Relaxed structures: Cu6ZnGe

A uniaxial stress strained Cu6ZnGe along [0001]. Positive strain is tensile. Indices refer to the conventional cell of the ordered crystal (P-6m2). The atoms and the rest of the lattice relaxed, so that the only stress is the imposed one.

Cu6ZnGe (P-6m2), -1% uniaxial strain along [0001], relaxed in PBEsol (VASP):
{"group": "P-6m2", "cell": {"a": 5.162, "c": 4.14}, "sites": [["Cu", "3j", 0.3318, 0.1659, 0], ["Cu", "3k", 0.1649, 0.3297, 0.5], ["Ge", "1c", "1/3", "2/3", 0], ["Zn", "1f", "2/3", "1/3", 0.5]]}

Cu6ZnGe (P-6m2), +1% uniaxial strain along [0001], relaxed in PBEsol (VASP):
{"group": "P-6m2", "cell": {"a": 5.135, "c": 4.224}, "sites": [["Cu", "3j", 0.3319, 0.1659, 0], ["Cu", "3k", 0.1648, 0.3296, 0.5], ["Ge", "1c", "1/3", "2/3", 0], ["Zn", "1f", "2/3", "1/3", 0.5]]}

Cu6ZnGe (P-6m2), +2% uniaxial strain along [0001], relaxed in PBEsol (VASP):
{"group": "P-6m2", "cell": {"a": 5.122, "c": 4.265}, "sites": [["Cu", "3j", 0.3319, 0.166, 0], ["Cu", "3k", 0.1648, 0.3296, 0.5], ["Ge", "1c", "1/3", "2/3", 0], ["Zn", "1f", "2/3", "1/3", 0.5]]}

Cu6ZnGe (P-6m2), +2% uniaxial strain along [0001], other dimensions held, relaxed in PBEsol (VASP):
{"group": "P-6m2", "cell": {"a": 5.148, "c": 4.265}, "sites": [["Cu", "3j", 0.3319, 0.1659, 0], ["Cu", "3k", 0.1647, 0.3294, 0.5], ["Ge", "1c", "1/3", "2/3", 0], ["Zn", "1f", "2/3", "1/3", 0.5]]}
